Cubic SmScIr4 from first principles

SmScIr4 was derived from LaScIr4 (F-43m; itself made from ScIr2 by substitution) by replacing La by Sm.

Method
VASP relaxed the cell in PBEsol, with PBE PAW potentials (Sc_sv, Sm, Ir), a 500 eV cutoff, Gaussian smearing of 0.1 eV. A copy was also relaxed with the machine-learned potential PET-OMat-S.

Computing times, on virtual CPUs of a shared server
Method | k-points | One run
PBEsol (VASP) | 9×9×9 | 3.4 min on 6 CPUs
PET-OMat-S | n/a | 1.1 s on 1 CPU
One run is the wall time to compute the 6-atom cell from scratch, at fixed geometry with those k-points, plus any analysis of its bands, orbitals and charges, which differs between methods.

The density of states is a broadened average over interpolated bands, and can be 20% or more from the value at the Fermi level itself. PBEsol: Without U the 4f levels lie too near the Fermi level. Bulk SmScIr4 was computed with parallel spins. At its relaxed geometry under PBEsol, one antiparallel start ends about 50 meV per magnetic atom higher, and no other order was tried.

Structure
Cubic, F-43m (No. 216), with a = 7.439 Å
Sc 4a (0, 0, 0)
Sm 4c (1/4, 1/4, 1/4)
Ir 16e (0.125, 0.125, 0.625)

Stability
At 0 K, PET-OMat-S finds no imaginary vibration in a supercell of 48 atoms.

Properties
Formation energy (eV/atom): PBEsol gives −0.638, PET-OMat-S gives −0.734
Spin moment per atom (μB): PBEsol gives 0.86
Volume per atom (Å³): PBEsol gives 17.15, PET-OMat-S gives 17.80
Bulk modulus (GPa): PET-OMat-S gives 198
Density of states at E_F (states/eV per atom): PBEsol gives 2.08

It has no band gap in PBEsol, and the states at the Fermi level are mainly Sm f and Ir d.